Relaxed structures: CO2

The amount of B in CO2 was varied, by putting it in place of one C atom in cells of 24 and 12 atoms. In each cell the atoms and the lattice relaxed.

B substituting for C in CO2 (P41212), 12.5% B, spin-polarized, relaxed in PBEsol (Quantum ESPRESSO):
{"group": "C2", "cell": {"a": 12.551, "b": 5.767, "c": 5.78, "beta": 117.33}, "sites": [["B", "2a", 0, 0.9369, 0], ["C", "2b", 0, 0.4379, 0.5], ["C", "4c", 0.1246, 0.7432, 0.8087], ["C", "4c", 0.1255, 0.2493, 0.3163], ["C", "4c", 0.2496, 0.0626, 0.7525], ["O", "4c", 0.018, 0.2899, 0.3262], ["O", "4c", 0.0264, 0.7817, 0.8317], ["O", "4c", 0.106, 0.5566, 0.6347], ["O", "4c", 0.1087, 0.0663, 0.1598], ["O", "4c", 0.1446, 0.4481, 0.1873], ["O", "4c", 0.1465, 0.9369, 0.6762], ["O", "4c", 0.2294, 0.2248, 0.5506], ["O", "4c", 0.2327, 0.7033, 0.0316]]}

B substituting for C in CO2 (P41212), 25% B, spin-polarized, relaxed in PBEsol (Quantum ESPRESSO):
12
Lattice="4.132 -0.0073 -0.0034 -0.0073 4.132 0.0034 -0.0047 0.0047 5.5735" pbc="T T T"
C 1.291 1.291 0
O 1.143 2.692 0.201
O 0.944 0.642 1.157
C 0.739 3.325 1.401
O 3.543 3.177 1.56
O 1.403 3.015 2.513
B 2.831 2.836 2.787
O 3.01 1.408 3.061
O 3.173 3.548 4.014
C 3.32 0.744 4.172
O 0.638 0.949 4.416
O 2.687 1.148 5.373
